Relaxed structures: InGaO3

In InGaO3, a fraction x of the In atoms was replaced by Sc. Every composition used one cell of 10 atoms with 2 of these sites, and the atoms and the lattice relaxed.

ScInGa2O6 (Cm), relaxed in PBE (VASP):
{"group": "Cm", "cell": {"a": 13.106, "b": 3.233, "c": 6.056, "beta": 102.2}, "sites": [["Ga", "2a", 0.0884, 0, 0.7906], ["Ga", "2a", 0.4073, 0.5, 0.2077], ["In", "2a", 0.1537, 0.5, 0.3136], ["O", "2a", 0.0114, 0.5, 0.7447], ["O", "2a", 0.1604, 0, 0.0881], ["O", "2a", 0.1735, 0, 0.5747], ["O", "2a", 0.3296, 0.5, 0.4361], ["O", "2a", 0.3449, 0.5, 0.9014], ["O", "2a", 0.4837, 0, 0.2515], ["Sc", "2a", 0.3471, 0, 0.6917]]}
